Relaxed structures: Sr3Al2SnO9

In Sr3Al2SnO9, a fraction x of the Sr atoms was replaced by Ba. Every composition used one cell of 15 atoms with 3 of these sites, and the atoms and the lattice relaxed.

Sr3Al2SnO9 (P-3m1), relaxed in PBEsol (VASP):
{"group": "P-3m1", "cell": {"a": 5.489, "c": 6.744}, "sites": [["Al", "2d", "1/3", "2/3", 0.8422], ["O", "3e", 0, 0.5, 0], ["O", "6i", 0.1729, 0.3458, 0.6771], ["Sn", "1b", 0, 0, 0.5], ["Sr", "1a", 0, 0, 0], ["Sr", "2d", "1/3", "2/3", 0.326]]}

Sr3Al2SnO9 (P-3m1), relaxed in MS-B86bl (VASP):
{"group": "P-3m1", "cell": {"a": 5.551, "c": 6.809}, "sites": [["Al", "2d", "1/3", "2/3", 0.8412], ["O", "3e", 0, 0.5, 0], ["O", "6i", 0.1726, 0.3452, 0.6765], ["Sn", "1b", 0, 0, 0.5], ["Sr", "1a", 0, 0, 0], ["Sr", "2d", "1/3", "2/3", 0.3267]]}

BaSr2Al2SnO9 (P-3m1), relaxed in PBEsol (VASP):
{"group": "P-3m1", "cell": {"a": 5.533, "c": 6.795}, "sites": [["Al", "2d", "1/3", "2/3", 0.8405], ["Ba", "1a", 0, 0, 0], ["O", "3e", 0, 0.5, 0], ["O", "6i", 0.175, 0.35, 0.6714], ["Sn", "1b", 0, 0, 0.5], ["Sr", "2d", "1/3", "2/3", 0.3309]]}

BaSr2Al2SnO9 (P-3m1), relaxed in MS-B86bl (VASP):
{"group": "P-3m1", "cell": {"a": 5.597, "c": 6.861}, "sites": [["Al", "2d", "1/3", "2/3", 0.8394], ["Ba", "1a", 0, 0, 0], ["O", "3e", 0, 0.5, 0], ["O", "6i", 0.1745, 0.3491, 0.6711], ["Sn", "1b", 0, 0, 0.5], ["Sr", "2d", "1/3", "2/3", 0.3313]]}

Ba2SrAl2SnO9 (P-3m1), relaxed in PBEsol (VASP):
{"group": "P-3m1", "cell": {"a": 5.58, "c": 6.827}, "sites": [["Al", "2d", "1/3", "2/3", 0.8424], ["Ba", "2d", "1/3", "2/3", 0.3279], ["O", "3e", 0, 0.5, 0], ["O", "6i", 0.1708, 0.3416, 0.681], ["Sn", "1b", 0, 0, 0.5], ["Sr", "1a", 0, 0, 0]]}

Ba2SrAl2SnO9 (P-3m1), relaxed in MS-B86bl (VASP):
{"group": "P-3m1", "cell": {"a": 5.643, "c": 6.902}, "sites": [["Al", "2d", "1/3", "2/3", 0.8414], ["Ba", "2d", "1/3", "2/3", 0.3282], ["O", "3e", 0, 0.5, 0], ["O", "6i", 0.1705, 0.341, 0.6804], ["Sn", "1b", 0, 0, 0.5], ["Sr", "1a", 0, 0, 0]]}

Ba3Al2SnO9 (P-3m1), relaxed in PBEsol (VASP):
{"group": "P-3m1", "cell": {"a": 5.615, "c": 6.889}, "sites": [["Al", "2d", "1/3", "2/3", 0.8405], ["Ba", "1a", 0, 0, 0], ["Ba", "2d", "1/3", "2/3", 0.329], ["O", "3e", 0, 0.5, 0], ["O", "6i", 0.1728, 0.3456, 0.6754], ["Sn", "1b", 0, 0, 0.5]]}

Ba3Al2SnO9 (P-3m1), relaxed in MS-B86bl (VASP):
{"group": "P-3m1", "cell": {"a": 5.68, "c": 6.966}, "sites": [["Al", "2d", "1/3", "2/3", 0.8393], ["Ba", "1a", 0, 0, 0], ["Ba", "2d", "1/3", "2/3", 0.3293], ["O", "3e", 0, 0.5, 0], ["O", "6i", 0.1724, 0.3447, 0.675], ["Sn", "1b", 0, 0, 0.5]]}
